Relaxed structures: Sr2TiGaO6

One point defect at a time was put into Sr2TiGaO6: O vacancy; Sr vacancy; O interstitial. The perfect cell has 30 atoms. Its lattice was held, and the atoms relaxed.

Sr2TiGaO6 (Fm-3m), relaxed in r2SCAN:
{"group": "Fm-3m", "cell": {"a": 7.811}, "sites": [["Ga", "4a", 0, 0, 0], ["O", "24e", 0, 0, 0.2512], ["Sr", "8c", 0.25, 0.25, 0.25], ["Ti", "4b", 0, 0, 0.5]]}

Sr2TiGaO6 (Fm-3m), relaxed in PBEsol:
{"group": "Fm-3m", "cell": {"a": 7.788}, "sites": [["Ga", "4a", 0, 0, 0], ["O", "24e", 0, 0, 0.2515], ["Sr", "8c", 0.25, 0.25, 0.25], ["Ti", "4b", 0, 0, 0.5]]}

A neutral O vacancy in Sr2TiGaO6 (Fm-3m), 30-atom cell, relaxed in r2SCAN:
29
Lattice="0 3.9053 -3.9053 0 3.9053 3.9053 11.716 0 -3.9053" pbc="T T T"
O 7.787 3.905 -5.862
O 7.787 1.948 -3.905
Ti 4.116 3.905 -3.905
O 5.881 3.905 -3.905
Ga 7.903 3.905 -3.905
O 9.859 3.905 -3.905
O 7.787 5.862 -3.905
Sr 1.963 1.953 -1.953
Sr 5.909 1.953 -1.953
Sr 9.744 1.953 -1.953
O 0.137 3.905 -2
O 3.755 3.905 -2.021
Sr 1.963 5.858 -1.953
Sr 5.909 5.858 -1.953
Sr 9.744 5.858 -1.953
O 7.787 3.905 -1.948
O 0.137 1.905 0
O 3.755 1.884 0
Ti 0.086 3.905 0
O 1.944 3.905 0
Ga 3.855 3.905 0
O 5.777 3.905 0
Ti 7.759 3.905 0
O 9.689 3.905 0
Ga 11.526 3.905 0
O 0.137 5.905 0
O 3.755 5.926 0
O 0.137 3.905 2
O 3.755 3.905 2.021

A neutral O vacancy in Sr2TiGaO6 (Fm-3m), 30-atom cell, relaxed in PBEsol:
29
Lattice="0 3.8939 -3.8939 0 3.8939 3.8939 11.6816 0 -3.8939" pbc="T T T"
O 7.762 3.894 -5.848
O 7.762 1.94 -3.894
Ti 4.098 3.894 -3.894
O 5.862 3.894 -3.894
Ga 7.88 3.894 -3.894
O 9.832 3.894 -3.894
O 7.762 5.848 -3.894
O 0.142 3.894 -1.99
O 3.735 3.894 -2.017
Sr 1.958 1.947 -1.947
Sr 5.901 1.947 -1.947
Sr 9.714 1.947 -1.947
O 7.762 3.894 -1.94
Sr 1.958 5.841 -1.947
Sr 5.901 5.841 -1.947
Sr 9.714 5.841 -1.947
O 0.142 1.904 0
O 3.735 1.877 0
Ti 0.086 3.894 0
O 1.937 3.894 0
Ga 3.844 3.894 0
O 5.763 3.894 0
Ti 7.738 3.894 0
O 9.659 3.894 0
Ga 11.501 3.894 0
O 0.142 5.883 0
O 3.735 5.911 0
O 0.142 3.894 1.99
O 3.735 3.894 2.017

A neutral Sr vacancy in Sr2TiGaO6 (Fm-3m), 30-atom cell, relaxed in r2SCAN:
{"group": "I-4m2", "cell": {"a": 5.523, "c": 23.432}, "sites": [["Ga", "2a", 0, 0, 0], ["Ga", "4e", 0, 0, 0.3317], ["O", "4e", 0, 0, 0.0831], ["O", "4e", 0, 0, 0.2498], ["O", "4e", 0, 0, 0.4172], ["O", "8g", 0.2486, 0.2486, 0.5], ["O", "16j", 0.2425, 0.2544, 0.836], ["Sr", "2d", 0, 0.5, 0.75], ["Sr", "4f", 0, 0.5, 0.0876], ["Sr", "4f", 0, 0.5, 0.5823], ["Ti", "2b", 0, 0, 0.5], ["Ti", "4e", 0, 0, 0.1709]]}

A neutral Sr vacancy in Sr2TiGaO6 (Fm-3m), 30-atom cell, relaxed in PBEsol:
{"group": "I-4m2", "cell": {"a": 5.507, "c": 23.363}, "sites": [["Ga", "2a", 0, 0, 0], ["Ga", "4e", 0, 0, 0.3317], ["O", "4e", 0, 0, 0.0832], ["O", "4e", 0, 0, 0.2496], ["O", "4e", 0, 0, 0.4173], ["O", "8g", 0.2483, 0.2483, 0.5], ["O", "16j", 0.2421, 0.2543, 0.8364], ["Sr", "2d", 0, 0.5, 0.75], ["Sr", "4f", 0, 0.5, 0.0877], ["Sr", "4f", 0, 0.5, 0.5824], ["Ti", "2b", 0, 0, 0.5], ["Ti", "4e", 0, 0, 0.1707]]}

A neutral O interstitial in Sr2TiGaO6 (Fm-3m), 30-atom cell, relaxed in r2SCAN:
31
Lattice="0 3.9053 -3.9053 0 3.9053 3.9053 11.716 0 -3.9053" pbc="T T T"
Ga 11.658 3.906 -7.786
O 7.653 4.133 -5.658
O 6.249 3.91 -5.405
O 7.81 1.927 -3.996
O 1.9 3.879 -3.968
Ti 3.682 3.904 -4.013
O 6.004 3.947 -3.993
O 9.842 3.893 -4.03
O 11.705 5.855 -3.892
Ga 8.059 3.889 -3.711
O 7.878 5.87 -3.553
Sr 5.706 2.172 -2.122
Sr 5.737 5.609 -2.069
Sr 1.906 1.969 -1.977
O 3.904 3.9 -2.049
Sr 1.921 5.832 -1.974
Sr 9.893 1.938 -1.907
O 7.873 3.66 -1.881
O 0.095 3.895 -1.928
O 11.621 3.914 -1.937
Sr 9.858 5.876 -1.893
O 3.899 1.915 -0.069
O 5.881 3.863 -0.068
Ti 7.803 3.873 -0.062
O 3.949 5.882 -0.06
O 0.031 1.957 0.04
Ti 0.074 3.905 0.012
O 1.966 3.927 0.027
Ga 3.902 3.894 -0.022
O 9.702 3.938 0.21
O 3.865 3.886 1.93

A neutral O interstitial in Sr2TiGaO6 (Fm-3m), 30-atom cell, relaxed in PBEsol:
31
Lattice="0 3.8939 -3.8939 0 3.8939 3.8939 11.6816 0 -3.8939" pbc="T T T"
Ga 11.62 3.894 -7.762
O 7.615 4.133 -5.651
O 6.209 3.915 -5.395
O 9.818 3.894 -4.06
O 7.796 1.92 -3.994
O 1.892 3.881 -3.977
Ti 3.673 3.891 -4.002
O 5.973 3.925 -3.98
Ga 8.041 3.88 -3.701
O 7.843 5.851 -3.527
Sr 5.691 2.187 -2.114
Sr 5.713 5.604 -2.065
Sr 1.899 1.962 -1.972
O 3.888 3.912 -2.045
Sr 1.913 5.814 -1.967
Sr 9.874 1.931 -1.902
O 7.871 3.629 -1.87
O 0.123 3.872 -1.92
O 11.557 3.912 -1.935
Sr 9.83 5.864 -1.887
O 3.903 1.902 -0.105
O 5.868 3.859 -0.075
Ti 7.783 3.864 -0.055
Ti 0.073 3.893 0.013
Ga 3.893 3.881 -0.022
O 0.001 5.835 0.005
O 3.929 5.862 -0.023
O 0.02 1.955 0.052
O 1.961 3.903 0.05
O 9.668 3.92 0.245
O 3.867 3.818 1.926
